Relaxed structures: Sn3S2Se4

Sheets with different numbers of (0001) layers were taken from layered Sn3S2Se4, stacked as in the bulk. Each sheet stands free in vacuum, and its atoms and in-plane lattice relaxed.

Sn3S2Se4 (R3), relaxed in r2SCAN+D3(BJ) (VASP):
{"group": "R3", "cell": {"a": 6.529, "c": 18.431}, "sites": [["S", "3a", 0, 0, 0.2535], ["S", "3a", 0, 0, 0.5869], ["Se", "3a", 0, 0, 0.912], ["Se", "9b", 0.0008, 0.6686, 0.0843], ["Sn", "9b", 0.0038, 0.3334, 0.3316]]}

A sheet of Sn3S2Se4 (R3), 1 layer, relaxed in r2SCAN+D3(BJ) (VASP):
9
Lattice="6.5213 0 0 -3.2606 5.6476 0 0 0 16.2167" pbc="T T F"
Se 2.166 0 6.516
Se -1.083 1.876 6.516
Se 2.178 3.772 6.516
Sn 4.325 0 8.107
Sn 1.098 1.902 8.107
Sn -2.163 3.746 8.107
S 3.261 1.883 9.543
S 0 3.765 9.543
Se 0 0 9.702

A sheet of Sn3S2Se4 (R3), 2 layers, relaxed in r2SCAN+D3(BJ) (VASP):
18
Lattice="6.5244 0 0 -3.2622 5.6503 0 0 0 22.1681" pbc="T T F"
Se 2.168 0 6.409
Se -1.084 1.878 6.409
Se 2.178 3.773 6.409
Sn 4.326 0 8
Sn 1.1 1.904 8
Sn -2.163 3.746 8
S 3.262 1.883 9.438
S 0 3.767 9.437
Se 0 0 9.589
Se -1.086 1.895 12.576
Se 2.164 3.763 12.576
Se -1.079 5.643 12.576
Sn 4.361 0.02 14.166
Sn 1.099 1.864 14.166
Sn 4.327 3.767 14.166
S 0 0 15.599
S 3.262 1.883 15.602
Se 0 3.767 15.76
